Computed properties of LaNi2Mg (R-3m)

LaNi2Mg was derived from LaNi2In (R-3m) by replacing In by Mg.

The geometry is from r2SCAN (500 eV cutoff) under symmetry constraints. Values from the hybrid HSE06 follow a separate relaxation.

Computing times, on virtual CPUs of a shared AMD EPYC server
Method | k-points | One run
r2SCAN | 11×11×11 | 65 s on 1 CPU
r2SCAN+SOC | 11×11×11 | 97 s on 1 CPU
HSE06 | 9×9×9 | 40 s on 6 CPUs
HSE12s+SOC | 9×9×9 | 2.6 min on 16 CPUs
PBEsol+DMFT (w2dynamics) | 12×12×12 | not given
One run is the wall time to compute the 4-atom cell from scratch, at fixed geometry with those k-points, plus any analysis of its bands, orbitals and charges, which differs between methods. DMFT's k-points and times are for primitive cells, which can have fewer atoms, and one run covers its bands and all the iterations of its loop.

The properties listed below are for a state with no moment on Ni. The plasma energy is the unscreened one, from the bands' slopes on the Fermi surface, which was sampled on a fine grid of its own, and not on the k-mesh. It is not the plasmon's energy, which is shifted by transitions between bands. Among metals that have been measured, Drude fits to optical data mostly come within 10% of such values for simple and noble metals. They are up to about 40% lower for transition metals and their compounds, and lower still for strongly correlated ones. The mean over directions is a root mean square, and can be far from the value in any one direction: here the values in the basal plane and along c differ by a factor of up to 1.5. The resistivity is only the part that phonons cause in a perfect, ordered crystal, by the Boltzmann equation with harmonic phonons and no thermal expansion. In tests, half of 74 compounds measured 1.1 to 2 times r2SCAN's value, or 1.2 to 2.1 times PBEsol's, in part from their defects. A quarter measured more, carbides often several times as much, and a few about a third less than was computed. The mean over directions is the inverse of the mean conductivity, and is near a polycrystal's value. HSE06 tends to make a metal's bands too wide and its moments too large, so a GGA is often nearer to measurement.

The crystal is trigonal (R-3m). Its primitive cell in JSON:
{"lattice_angstrom": [[2.2034, 1.2721, 4.6585], [-2.2034, 1.2721, 4.6585], [0.0, -2.5442, 4.6585]], "species": ["Ni", "Ni", "Mg", "La"], "fractional": [[0.1944, 0.1944, 0.1944], [0.8056, 0.8056, 0.8056], [0.5, 0.5, 0.5], [0.0, 0.0, 0.0]]}

Method | Formation energy (eV/atom) | Volume per atom (Å³) | Resistivity from phonons at 300 K (mean over directions), in μΩ cm | Drude plasma energy (mean over directions), in eV
r2SCAN | −0.182 | 19.59 | 30.8 | 3.84
HSE06 | −0.242 | 19.45 | n/a | n/a

It has no band gap in r2SCAN. It has none in HSE06 or HSE12s+SOC either. Dynamical mean-field theory (PBEsol+DMFT in w2dynamics; U = 8.5 eV and J = 0.93 eV on Ni d; no 4f states) describes the paramagnet at 600 K. Such results depend on U and J. The paramagnet is a Fermi liquid. It has a mass enhancement of 1.3 and no large unscreened d moment.

At 0 K, r2SCAN finds no imaginary vibration in a supercell of 256 atoms.